Zn2AsBr (I-42d)

The starting structure is a calculated one from the Alexandria database (agm002903892).

Our DFT code relaxed the cell in r2SCAN, with our DFT code's soft PAW datasets, plane waves to 500 eV, Gaussian smearing of 0.02 eV. That geometry also served for the hybrid HSE06 (our DFT code). A copy was also relaxed with PBEsol (our DFT code) and the machine-learned potential SevenNet-0.

Computing times, on virtual CPUs of a shared AMD EPYC server
Method | k-points | One run
r2SCAN (our DFT code) | 6×6×6 | 59 s on 1 CPU
PBEsol (our DFT code) | 6×6×6 | 40 s on 1 CPU
r2SCAN+D3(BJ) (our DFT code) | 6×6×6 | 33 s on 1 CPU
TASK (GPAW) | 6×6×6 | not given
HSE06 (our DFT code) | 4×4×4 | 62 s on 2 CPUs
HSEsol (our DFT code) | 4×4×4 | 61 s on 2 CPUs
SevenNet-0 | n/a | under 1 s on 1 CPU
One run is the wall time to compute the 8-atom cell from scratch, at fixed geometry with those k-points, plus any analysis of its bands, orbitals and charges, which differs between methods.

The formation energy's elemental references include the Br2 molecule.

The crystal is tetragonal (I-42d). Its primitive cell in extended XYZ format, in Å:
8
Lattice="-2.8998 2.8998 5.928 2.8998 -2.8998 5.928 2.8998 2.8998 -5.928" pbc="T T T"
Zn 1.45 1.769 4.446
Zn 1.769 -1.45 7.41
Zn 1.45 1.13 -1.482
Zn 1.13 4.35 1.482
As 0 2.9 2.964
As 0 0 0
Br 2.9 0 2.964
Br 0 0 5.928

Zn has 2 As at 2.36 and 2 Br at 2.73 Å.

Property | Method and value
Band gap (eV) | r2SCAN gives 1.71, HSE06 gives 2.17, PBEsol gives 1.10
Formation energy (eV/atom) | r2SCAN gives −0.565, PBEsol gives −0.409, SevenNet-0 gives −0.420
Volume per atom (Å³) | r2SCAN gives 24.92, PBEsol gives 24.38, SevenNet-0 gives 26.65
Mean static permittivity | r2SCAN gives 13.6
Bulk modulus (GPa) | PBEsol gives 43
Harmonic-mean electron mass (m_e) | r2SCAN gives 0.143, PBEsol gives 0.105

In r2SCAN the gap is indirect; the conduction edge is mainly Zn s and As s. TASK in the program GPAW disagrees on the band gap, giving 2.74 eV.

At 0 K, r2SCAN finds no imaginary vibration at the zone centre, though SevenNet-0 finds it unstable, with imaginary vibration at the zone centre (down to 55i cm⁻¹).